Computed properties of HgGa2Se2 (R-3m)

The starting structure is a calculated one from the Alexandria database (agm005955848).

We optimised the atoms and lattice with plane-wave PBEsol in our DFT code, keeping the symmetry. For comparison we relaxed it with the hybrid HSE06 (our DFT code), the machine-learned potential PET-OMat-S and r2SCAN (our DFT code).

Computing times, on virtual CPUs of a shared AMD EPYC server
Method | k-points | One run
PBEsol (our DFT code) | 8×8×3 | 36 s on 1 CPU
r2SCAN (our DFT code) | 8×8×3 | 36 s on 1 CPU
PBEsol0 (our DFT code) | 4×4×2 | 57 s on 1 CPU
HSE06 (our DFT code) | 4×4×2 | 58 s on 1 CPU
PET-OMat-S | n/a | under 1 s on 1 CPU
One run is the wall time to compute the 5-atom cell from scratch, at fixed geometry with those k-points, plus any analysis of its bands, orbitals and charges, which differs between methods. Semilocal runs correct the energies, forces and stresses of PBEsol0 (our DFT code) and HSE06 (our DFT code) for a coarse k-mesh, and a single run's time leaves them out.

Spin-orbit coupling is left out of the properties listed below, though the crystal holds Hg. The HSE06 k-mesh is coarse, which can put its gap about 0.05 eV off.

Band gap (eV): PBEsol gives 1.00, HSE06 gives 2.25, r2SCAN gives 1.60
Formation energy (eV/atom): PBEsol gives −0.390, HSE06 gives −0.541, PET-OMat-S gives −0.458, r2SCAN gives −0.521
Volume per atom (Å³): PBEsol gives 26.29, HSE06 gives 29.68, PET-OMat-S gives 30.95, r2SCAN gives 27.68
Bulk modulus (GPa): PBEsol gives 21, PET-OMat-S gives 11, r2SCAN gives 20
Harmonic-mean electron mass (m_e): PBEsol gives 0.115, HSE06 gives 0.175, r2SCAN gives 0.156
Harmonic-mean hole mass (m_e): PBEsol gives 0.23, r2SCAN gives 0.40

In PBEsol the gap is direct; the valence edge is mainly Se p. MS-PBEl in the program VASP has no result, as it relaxes the crystal to another structure.

At 0 K, PBEsol finds a vibration that is very soft or unstable, though PBEsol in the program VASP finds no imaginary vibration at the zone centre.

data_HgGa2Se2
_symmetry_space_group_name_H-M 'R-3m'
_symmetry_Int_Tables_number 166
_cell_length_a 3.734
_cell_length_b 3.734
_cell_length_c 32.646
_cell_angle_alpha 90
_cell_angle_beta 90
_cell_angle_gamma 120
loop_
_atom_site_label
_atom_site_fract_x
_atom_site_fract_y
_atom_site_fract_z
Ga1 0 0 0.4628
Se1 0 0 0.24
Hg1 0 0 0